Relaxed structures: In2Al3PAs4

In In2Al3PAs4, every P atom was replaced by N or Sb. Each began in the structure of In2Al3PAs4, and the atoms and the lattice relaxed within its symmetry.

In2Al3PAs4 (Cm), relaxed in PBE (VASP):
{"group": "Cm", "cell": {"a": 21.526, "b": 4.147, "c": 5.86, "beta": 105.69}, "sites": [["Al", "2a", 0.0023, 0, 0.0074], ["Al", "2a", 0.0999, 0.5, 0.6056], ["Al", "2a", 0.1941, 0, 0.1974], ["As", "2a", 0.0052, 0.5, 0.7713], ["As", "2a", 0.0985, 0, 0.3618], ["As", "2a", 0.1946, 0.5, 0.9595], ["As", "2a", 0.2951, 0, 0.5211], ["In", "2a", 0.2999, 0.5, 0.8014], ["In", "2a", 0.404, 0, 0.3902], ["P", "2a", 0.4064, 0.5, 0.1344]]}

In2Al3PAs4 (Cm), relaxed in PBE+D3(BJ) (CP2K):
{"group": "Cm", "cell": {"a": 21.319, "b": 4.105, "c": 5.8, "beta": 105.68}, "sites": [["Al", "2a", 0.3062, 0.5, 0.803], ["Al", "2a", 0.4, 0, 0.3947], ["Al", "2a", 0.4974, 0.5, 0.9927], ["As", "2a", 0.2051, 0.5, 0.4801], ["As", "2a", 0.3057, 0, 0.0403], ["As", "2a", 0.4015, 0.5, 0.6378], ["As", "2a", 0.4945, 0, 0.2279], ["In", "2a", 0.0958, 0.5, 0.609], ["In", "2a", 0.2003, 0, 0.1981], ["P", "2a", 0.0934, 0, 0.8663]]}

In2Al3NAs4 (Cm), relaxed in PBE (VASP):
{"group": "Cm", "cell": {"a": 20.741, "b": 4.024, "c": 5.646, "beta": 105.16}, "sites": [["Al", "2a", 0.0145, 0, 0.9874], ["Al", "2a", 0.3065, 0.5, 0.7912], ["Al", "2a", 0.4005, 0, 0.3818], ["As", "2a", 0.002, 0.5, 0.2306], ["As", "2a", 0.1986, 0.5, 0.4778], ["As", "2a", 0.2995, 0, 0.0348], ["As", "2a", 0.4085, 0.5, 0.6428], ["In", "2a", 0.0935, 0.5, 0.6629], ["In", "2a", 0.1848, 0, 0.1708], ["N", "2a", 0.0915, 0, 0.8698]]}

In2Al3NAs4 (Cm), relaxed in PBE+D3(BJ) (CP2K):
{"group": "Cm", "cell": {"a": 20.555, "b": 3.985, "c": 5.593, "beta": 105.14}, "sites": [["Al", "2a", 0.0998, 0.5, 0.6186], ["Al", "2a", 0.1929, 0, 0.2086], ["Al", "2a", 0.4857, 0.5, 0.0121], ["As", "2a", 0.0912, 0, 0.3573], ["As", "2a", 0.2005, 0.5, 0.9652], ["As", "2a", 0.3011, 0, 0.5205], ["As", "2a", 0.4983, 0, 0.7701], ["In", "2a", 0.315, 0.5, 0.8288], ["In", "2a", 0.4067, 0, 0.3375], ["N", "2a", 0.4088, 0.5, 0.1314]]}

In2Al3SbAs4 (Cm), relaxed in PBE (VASP):
{"group": "Cm", "cell": {"a": 22.118, "b": 4.233, "c": 5.967, "beta": 105.45}, "sites": [["Al", "2a", 0.0126, 0, 0.0197], ["Al", "2a", 0.1003, 0.5, 0.6027], ["Al", "2a", 0.1942, 0, 0.1978], ["As", "2a", 0.01, 0.5, 0.2473], ["As", "2a", 0.1029, 0, 0.8413], ["As", "2a", 0.1906, 0.5, 0.4254], ["As", "2a", 0.2909, 0, 0.0631], ["In", "2a", 0.29, 0.5, 0.7958], ["In", "2a", 0.4027, 0, 0.3763], ["Sb", "2a", 0.4059, 0.5, 0.6807]]}

In2Al3SbAs4 (Cm), relaxed in PBE+D3(BJ) (CP2K):
{"group": "Cm", "cell": {"a": 21.907, "b": 4.187, "c": 5.899, "beta": 105.41}, "sites": [["Al", "2a", 0.013, 0, 0.02], ["Al", "2a", 0.1001, 0.5, 0.6036], ["Al", "2a", 0.1941, 0, 0.1982], ["As", "2a", 0.0104, 0.5, 0.2472], ["As", "2a", 0.1031, 0, 0.841], ["As", "2a", 0.19, 0.5, 0.4243], ["As", "2a", 0.2908, 0, 0.0641], ["In", "2a", 0.2895, 0.5, 0.7944], ["In", "2a", 0.403, 0, 0.3747], ["Sb", "2a", 0.406, 0.5, 0.6824]]}
